Orthorhombic In3Ga2AlSb6 from first principles

The starting structure is that of InSb (F-43m), with 1/3 of the In replaced by Ga and 1/6 of the In replaced by Al in one ordered arrangement.

Our DFT code relaxed the cell in r2SCAN, with our DFT code's soft PAW datasets, plane waves to 500 eV, Gaussian smearing of 0.02 eV. That geometry also served for the hybrid HSE06 (VASP).

Computing times, on virtual CPUs of a shared AMD EPYC server
Method | k-points | One run
r2SCAN (our DFT code) | 5×5×1 | 48 s on 1 CPU
r2SCAN+D3(BJ)-ATM (our DFT code) | 5×5×1 | 25 s on 1 CPU
mTASK (VASP) | 5×5×1 | not given
B3PW91 (VASP) | 3×3×1 | not given
HSE06 (VASP) | 3×3×1 | not given
One run is the wall time to compute the 12-atom cell from scratch, at fixed geometry with those k-points, plus any analysis of its bands, orbitals and charges, which differs between methods.

Spin-orbit coupling is left out of the properties listed below, though the crystal holds Sb. For the thermal conductivity, force constants were fitted to randomly displaced supercells, with k-meshes of their own, for the phonons' Boltzmann equation with three-phonon, four-phonon and isotope scattering. The crystal is perfect, ordered and at its 0 K volume, and conduction and scattering by electrons are left out. With r2SCAN or PBEsol, half of about 90 measured crystals came within a fifth and nine in ten within a factor of 2, not counting the softest and most anharmonic, for which no value is given. Where a gap was too narrow for Born charges, long-range dipole forces are left out, which in tests changed a value by up to about 10%. A random alloy can conduct several times less than an ordered one, and tens of times less if its masses differ widely. A learned potential lacks long-range dipole forces, and is typically 10 to 25% from DFT.

Property | r2SCAN | HSE06
Band gap (eV) | 0.34 | 0.67
Formation energy (eV/atom) | −0.222 | n/a
Volume per atom (Å³) | 32.01 | n/a
Mean lattice thermal conductivity at 300 K (W/(m K)) | 11.5 | n/a

In r2SCAN the valence edge is mainly Sb p; the conduction edge is mainly Sb s, Ga s and In s. Local-orbital LDA in the program SIESTA disagrees on the band gap, giving 0.00 eV. rVV10 in the program VASP disagrees on the band gap, giving 0.00 eV.

At 0 K, r2SCAN finds no imaginary vibration at the zone centre.

The crystal is orthorhombic (Pmm2). Its primitive cell in POSCAR format:
In3Ga2AlSb6
1.0
4.4941 0 0
0 4.4949 0
0 0 19.0153
Al Ga In Sb
1 2 3 6
Direct
0 0 0.0036
0 0 0.3371
0.5 0.5 0.4928
0.5 0.5 0.1707
0 0 0.6593
0.5 0.5 0.8364
0.5 0 0.2597
0 0.5 0.4149
0.5 0 0.5702
0 0.5 0.7479
0.5 0 0.9258
0 0.5 0.0814